Relaxed structures: Hf3ZrN4

The amount of Bi in Hf3ZrN4 was varied, by putting it in place of one Hf atom (site 2 of 2) in cells of 40 and 16 atoms. In each cell the atoms and the lattice relaxed.

Bi substituting for Hf (site 2 of 2) in Hf3ZrN4 (Imm2), 6.67% Bi, relaxed in LDA (VASP):
40
Lattice="4.6995 -5.4037 -2.7131 -4.6995 -5.4037 2.7131 -6.263 0 -5.421" pbc="T T T"
Zr -1.541 -5.404 -6.326
N -6.12 -9.38 -5.352
N -6.26 -6.764 -5.387
N -3.126 -6.761 -5.428
N -6.26 -4.043 -5.387
N -3.126 -4.047 -5.428
N -6.12 -1.427 -5.352
Hf -1.559 -8.084 -4.559
Hf -1.559 -2.724 -4.559
Hf -4.659 -8.079 -4.503
Hf -4.659 -2.729 -4.503
Hf -9.383 -5.404 -3.602
Hf -6.265 -5.404 -3.62
Hf -3.129 -5.404 -3.621
Hf -0.01 -5.404 -3.599
Bi 3.124 -5.404 -3.602
N -1.576 -9.359 -2.852
N -1.576 -1.448 -2.852
N -4.667 -9.439 -2.688
N -7.816 -6.765 -2.74
N -4.688 -6.755 -2.727
N 1.418 -6.838 -2.655
N -1.579 -6.748 -2.743
N -4.688 -4.053 -2.727
N -1.579 -4.06 -2.743
N -7.816 -4.042 -2.74
N 1.418 -3.97 -2.655
N -4.667 -1.368 -2.688
Hf -3.123 -8.086 -1.799
Hf -0.046 -8.121 -1.781
Hf -3.123 -2.722 -1.799
Hf -0.046 -2.686 -1.781
Zr -7.817 -5.404 -0.907
Zr -4.708 -5.404 -0.91
Zr -1.581 -5.404 -0.894
Zr 1.545 -5.404 -0.905
N -3.158 -6.762 0.038
N -3.158 -4.045 0.038
Hf -1.569 -8.099 0.891
Hf -1.569 -2.708 0.891

Bi substituting for Hf (site 2 of 2) in Hf3ZrN4 (Imm2), 16.7% Bi, relaxed in LDA (VASP):
16
Lattice="1.5834 5.4593 2.7391 -1.5834 5.4593 -2.7391 -6.3251 0 -0.005" pbc="T T T"
Zr -4.759 5.459 -0.926
Zr -1.56 5.459 -0.921
N -6.333 4.012 -0.127
N -6.333 6.907 -0.127
N -6.201 1.428 0.049
N -3.283 1.457 0.041
N -3.154 4.094 0.013
N -3.154 6.825 0.013
N -6.201 9.49 0.049
N -3.283 9.462 0.041
Hf -1.578 2.725 0.908
Hf -4.753 2.785 0.913
Hf -4.753 8.134 0.913
Hf -1.578 8.194 0.908
Hf -3.156 5.459 1.844
Bi -0.004 5.459 1.837
